Sn3Si3Ge10 (Imm2)

Sn3Si3Ge10 was built from Sn3Ge5 (Amm2; itself made from Ge by substitution) by replacing 50% of the Sn by Si in an ordered pattern.

Structure relaxed by PBE in our DFT code. Relaxed separately: the machine-learned potential PET-OMat-S.

Computing times, on virtual CPUs of a shared Intel Xeon (Granite Rapids) server
Method | k-points | One run
PBE (our DFT code) | 5×5×5 | 3.5 min on 2 CPUs
LAK (VASP) | 5×5×5 | not given
PET-OMat-S | n/a | under 1 s on 1 CPU
One run is the wall time to compute the 16-atom cell from scratch, at fixed geometry with those k-points, plus any analysis of its bands, orbitals and charges, which differs between methods.

{"space_group": "Imm2 (No. 44)", "abc_angstrom": [8.308, 8.312, 11.757], "angles": [90, 90, 90], "sites": [["Ge", "2a", 0, 0, 0.0089], ["Ge", "2b", 0, 0.5, 0.4955], ["Ge", "4c", 0.2484, 0, 0.1251], ["Ge", "8e", 0.2376, 0.2507, 0.2475], ["Ge", "4c", 0.2614, 0, 0.6278], ["Si", "4d", 0, 0.2589, 0.3698], ["Sn", "4d", 0, 0.253, 0.8767], ["Sn", "2a", 0, 0, 0.4962], ["Si", "2b", 0, 0.5, 0.0104]]}

At 0 K, PET-OMat-S finds no imaginary vibration at the zone centre. In PBE it is unstable against its elements.

Formation energy (eV/atom): PBE gives 0.055, PET-OMat-S gives 0.054
Volume per atom (Å³): PBE gives 25.37, PET-OMat-S gives 25.41
Bulk modulus (GPa): PET-OMat-S gives 54

It has no band gap in PBE.